Relaxed structures: FeCo5

Shear strain was applied to FeCo5 between [010] and [001]. The strain is the decrease of the right angle between them, in hundredths of a radian. Indices refer to the conventional cell of the ordered crystal (P2/m). On the cubic axes of the simpler crystal in which Fe and Co aren't told apart, [001] is of the type <111> and [010] is of the type <110>. Only the atoms relaxed in the strained cells.

FeCo5 (P2/m), +1.2% shear strain between [010] and [001], spin-polarized, relaxed in PBEsol (VASP):
{"group": "P-1", "cell": {"a": 2.461, "b": 4.255, "c": 6.024, "alpha": 89.9, "beta": 89.31, "gamma": 90.0}, "sites": [["Co", "1e", 0.5, 0.5, 0], ["Co", "2i", 0.0009, 0.3371, 0.3333], ["Co", "2i", 0.4992, 0.1688, 0.6628], ["Fe", "1a", 0, 0, 0]]}

FeCo5 (P2/m), +2.4% shear strain between [010] and [001], spin-polarized, relaxed in PBEsol (VASP):
{"group": "P-1", "cell": {"a": 2.461, "b": 4.255, "c": 6.025, "alpha": 89.9, "beta": 88.62, "gamma": 90.0}, "sites": [["Co", "1e", 0.5, 0.5, 0], ["Co", "2i", 0.0019, 0.337, 0.3334], ["Co", "2i", 0.4982, 0.1688, 0.6628], ["Fe", "1a", 0, 0, 0]]}

FeCo5 (P2/m), +3.6% shear strain between [010] and [001], spin-polarized, relaxed in PBEsol (VASP):
{"group": "P-1", "cell": {"a": 2.462, "b": 4.255, "c": 6.025, "alpha": 89.9, "beta": 87.94, "gamma": 90.0}, "sites": [["Co", "1e", 0.5, 0.5, 0], ["Co", "2i", 0.0033, 0.3367, 0.3334], ["Co", "2i", 0.4968, 0.169, 0.6628], ["Fe", "1a", 0, 0, 0]]}
